Computed properties of Sr2Sn4TeS5 (C2)

This crystal was modelled from SrSn2Te3 (Immm) by replacing 83.3% of the Te by S in an ordered pattern.

The geometry is from r2SCAN (our DFT code, 500 eV cutoff) under symmetry constraints. Single-point runs followed with the hybrid HSE06 (our DFT code). Values from PBEsol (our DFT code) follow a separate relaxation.

Computing times, on virtual CPUs of a shared AMD EPYC server
Method | k-points | One run
r2SCAN (our DFT code) | 4×3×4 | 81 s on 1 CPU
PBEsol (our DFT code) | 4×3×4 | 45 s on 1 CPU
revTPSS (VASP) | 4×3×4 | not given
HSE06 (our DFT code) | 2×2×2 | 45 s on 1 CPU
One run is the wall time to compute the 12-atom cell from scratch, at fixed geometry with those k-points, plus any analysis of its bands, orbitals and charges, which differs between methods.

A machine-learned potential finds that this structure, once disturbed, distorts and gains at least 12 meV per atom. Spin-orbit coupling is left out of the properties listed below, though the crystal holds Te. The formation energy's elemental references include the S8 molecule.

data_Sr2Sn4TeS5
_symmetry_space_group_name_H-M 'C2'
_symmetry_Int_Tables_number 5
_cell_length_a 7.21
_cell_length_b 13.294
_cell_length_c 7.541
_cell_angle_alpha 90
_cell_angle_beta 109
_cell_angle_gamma 90
loop_
_atom_site_label
_atom_site_fract_x
_atom_site_fract_y
_atom_site_fract_z
Sr1 0.261 0.2603 0.2632
Sn1 0.2444 0.0786 0.7025
Sn2 0.2561 0.9092 0.2158
S1 0 0.2196 0.5
S2 0 0.7771 0
S3 0 0.9294 0.5
S4 0 0.4027 0
S5 0 0.5996 0.5
Te1 0 0.0754 0

Property | r2SCAN | HSE06 | PBEsol
Band gap (eV) | 1.11 | 1.37 | 0.55
Formation energy (eV/atom) | −1.029 | n/a | −0.958
Volume per atom (Å³) | 28.48 | n/a | 26.26
Harmonic-mean electron mass (m_e) | 0.477 | n/a | n/a
Harmonic-mean hole mass (m_e) | 0.22 | n/a | 0.14

In r2SCAN the gap is indirect; the valence edge is mainly S p and Sn s; the conduction edge is mainly Sn p. AM05 in the program VASP disagrees on the harmonic-mean electron mass, giving 0.184 m_e.

At 0 K, r2SCAN finds it unstable, with imaginary vibration at the zone centre (down to 71i cm⁻¹).